Relaxed structures: Sn4SiGe5

A uniaxial stress strained Sn4SiGe5 along [010]. Positive strain is tensile. Indices refer to the conventional cell of the ordered crystal (Imm2). The atoms and the rest of the lattice relaxed, so that the only stress is the imposed one.

Sn4SiGe5 (Imm2), relaxed in PBE (our DFT code):
{"group": "Imm2", "cell": {"a": 4.294, "b": 4.315, "c": 30.623}, "sites": [["Ge", "2a", 0, 0, 0.0579], ["Ge", "2a", 0, 0, 0.2472], ["Ge", "2a", 0, 0, 0.4544], ["Ge", "2b", 0, 0.5, 0.6032], ["Ge", "2b", 0, 0.5, 0.7923], ["Si", "2a", 0, 0, 0.6459], ["Sn", "2a", 0, 0, 0.8437], ["Sn", "2b", 0, 0.5, 0.0065], ["Sn", "2b", 0, 0.5, 0.1955], ["Sn", "2b", 0, 0.5, 0.4034]]}

Sn4SiGe5 (Imm2), relaxed in rev-vdW-DF2 (VASP):
{"group": "Imm2", "cell": {"a": 4.286, "b": 4.301, "c": 30.529}, "sites": [["Ge", "2a", 0, 0, 0.6032], ["Ge", "2a", 0, 0, 0.7925], ["Ge", "2b", 0, 0.5, 0.0578], ["Ge", "2b", 0, 0.5, 0.2472], ["Ge", "2b", 0, 0.5, 0.4543], ["Si", "2b", 0, 0.5, 0.6459], ["Sn", "2a", 0, 0, 0.0063], ["Sn", "2a", 0, 0, 0.1955], ["Sn", "2a", 0, 0, 0.4032], ["Sn", "2b", 0, 0.5, 0.844]]}

Sn4SiGe5 (Imm2), -1.5% uniaxial strain along [010], relaxed in r2SCAN (our DFT code):
{"group": "Imm2", "cell": {"a": 4.187, "b": 4.253, "c": 30.365}, "sites": [["Ge", "2a", 0, 0, 0.0454], ["Ge", "2a", 0, 0, 0.2521], ["Ge", "2a", 0, 0, 0.4421], ["Ge", "2b", 0, 0.5, 0.2077], ["Ge", "2b", 0, 0.5, 0.3974], ["Si", "2a", 0, 0, 0.8539], ["Sn", "2a", 0, 0, 0.6557], ["Sn", "2b", 0, 0.5, 0.5971], ["Sn", "2b", 0, 0.5, 0.8045], ["Sn", "2b", 0, 0.5, 0.9942]]}

Sn4SiGe5 (Imm2), -1.5% uniaxial strain along [010], relaxed in PBE (our DFT code):
{"group": "Imm2", "cell": {"a": 4.25, "b": 4.305, "c": 30.775}, "sites": [["Ge", "2a", 0, 0, 0.0453], ["Ge", "2a", 0, 0, 0.2524], ["Ge", "2a", 0, 0, 0.4418], ["Ge", "2b", 0, 0.5, 0.2079], ["Ge", "2b", 0, 0.5, 0.3971], ["Si", "2a", 0, 0, 0.8539], ["Sn", "2a", 0, 0, 0.6559], ["Sn", "2b", 0, 0.5, 0.597], ["Sn", "2b", 0, 0.5, 0.8048], ["Sn", "2b", 0, 0.5, 0.9939]]}

Sn4SiGe5 (Imm2), +1.5% uniaxial strain along [010], relaxed in r2SCAN (our DFT code):
{"group": "Imm2", "cell": {"a": 4.239, "b": 4.314, "c": 30.048}, "sites": [["Ge", "2a", 0, 0, 0.0575], ["Ge", "2a", 0, 0, 0.2473], ["Ge", "2a", 0, 0, 0.4542], ["Ge", "2b", 0, 0.5, 0.6031], ["Ge", "2b", 0, 0.5, 0.7927], ["Si", "2a", 0, 0, 0.6457], ["Sn", "2a", 0, 0, 0.8437], ["Sn", "2b", 0, 0.5, 0.0064], ["Sn", "2b", 0, 0.5, 0.196], ["Sn", "2b", 0, 0.5, 0.4035]]}

Sn4SiGe5 (Imm2), +1.5% uniaxial strain along [010], relaxed in PBE (our DFT code):
{"group": "Imm2", "cell": {"a": 4.285, "b": 4.38, "c": 30.47}, "sites": [["Ge", "2a", 0, 0, 0.6035], ["Ge", "2a", 0, 0, 0.7925], ["Ge", "2b", 0, 0.5, 0.0578], ["Ge", "2b", 0, 0.5, 0.2468], ["Ge", "2b", 0, 0.5, 0.4542], ["Si", "2b", 0, 0.5, 0.6456], ["Sn", "2a", 0, 0, 0.0069], ["Sn", "2a", 0, 0, 0.1957], ["Sn", "2a", 0, 0, 0.4038], ["Sn", "2b", 0, 0.5, 0.8433]]}

Sn4SiGe5 (Imm2), +3% uniaxial strain along [010], relaxed in r2SCAN (our DFT code):
{"group": "Imm2", "cell": {"a": 4.233, "b": 4.378, "c": 29.881}, "sites": [["Ge", "2a", 0, 0, 0.0573], ["Ge", "2a", 0, 0, 0.2469], ["Ge", "2a", 0, 0, 0.454], ["Ge", "2b", 0, 0.5, 0.6033], ["Ge", "2b", 0, 0.5, 0.7929], ["Si", "2a", 0, 0, 0.6454], ["Sn", "2a", 0, 0, 0.8433], ["Sn", "2b", 0, 0.5, 0.0068], ["Sn", "2b", 0, 0.5, 0.1962], ["Sn", "2b", 0, 0.5, 0.4039]]}

Sn4SiGe5 (Imm2), +3% uniaxial strain along [010], relaxed in PBE (our DFT code):
{"group": "Imm2", "cell": {"a": 4.272, "b": 4.444, "c": 30.343}, "sites": [["Ge", "2a", 0, 0, 0.0577], ["Ge", "2a", 0, 0, 0.2464], ["Ge", "2a", 0, 0, 0.454], ["Ge", "2b", 0, 0.5, 0.6038], ["Ge", "2b", 0, 0.5, 0.7926], ["Si", "2a", 0, 0, 0.6453], ["Sn", "2a", 0, 0, 0.8428], ["Sn", "2b", 0, 0.5, 0.0074], ["Sn", "2b", 0, 0.5, 0.1958], ["Sn", "2b", 0, 0.5, 0.4043]]}

Sn4SiGe5 (Imm2), +3% uniaxial strain along [010], relaxed in rev-vdW-DF2 (VASP):
{"group": "Imm2", "cell": {"a": 4.262, "b": 4.431, "c": 30.214}, "sites": [["Ge", "2a", 0, 0, 0.0575], ["Ge", "2a", 0, 0, 0.2464], ["Ge", "2a", 0, 0, 0.4539], ["Ge", "2b", 0, 0.5, 0.6038], ["Ge", "2b", 0, 0.5, 0.7928], ["Si", "2a", 0, 0, 0.6453], ["Sn", "2a", 0, 0, 0.843], ["Sn", "2b", 0, 0.5, 0.0073], ["Sn", "2b", 0, 0.5, 0.1959], ["Sn", "2b", 0, 0.5, 0.4041]]}

Sn4SiGe5 (Imm2), +3% uniaxial strain along [010], other dimensions held, relaxed in r2SCAN (our DFT code):
{"group": "Imm2", "cell": {"a": 4.246, "b": 4.378, "c": 30.203}, "sites": [["Ge", "2a", 0, 0, 0.0573], ["Ge", "2a", 0, 0, 0.247], ["Ge", "2a", 0, 0, 0.454], ["Ge", "2b", 0, 0.5, 0.6032], ["Ge", "2b", 0, 0.5, 0.7929], ["Si", "2a", 0, 0, 0.6456], ["Sn", "2a", 0, 0, 0.8434], ["Sn", "2b", 0, 0.5, 0.0067], ["Sn", "2b", 0, 0.5, 0.1961], ["Sn", "2b", 0, 0.5, 0.4038]]}

Sn4SiGe5 (Imm2), +3% uniaxial strain along [010], other dimensions held, relaxed in PBE (our DFT code):
{"group": "Imm2", "cell": {"a": 4.294, "b": 4.444, "c": 30.623}, "sites": [["Ge", "2a", 0, 0, 0.6037], ["Ge", "2a", 0, 0, 0.7926], ["Ge", "2b", 0, 0.5, 0.0577], ["Ge", "2b", 0, 0.5, 0.2465], ["Ge", "2b", 0, 0.5, 0.4541], ["Si", "2b", 0, 0.5, 0.6455], ["Sn", "2a", 0, 0, 0.0072], ["Sn", "2a", 0, 0, 0.1958], ["Sn", "2a", 0, 0, 0.4041], ["Sn", "2b", 0, 0.5, 0.843]]}
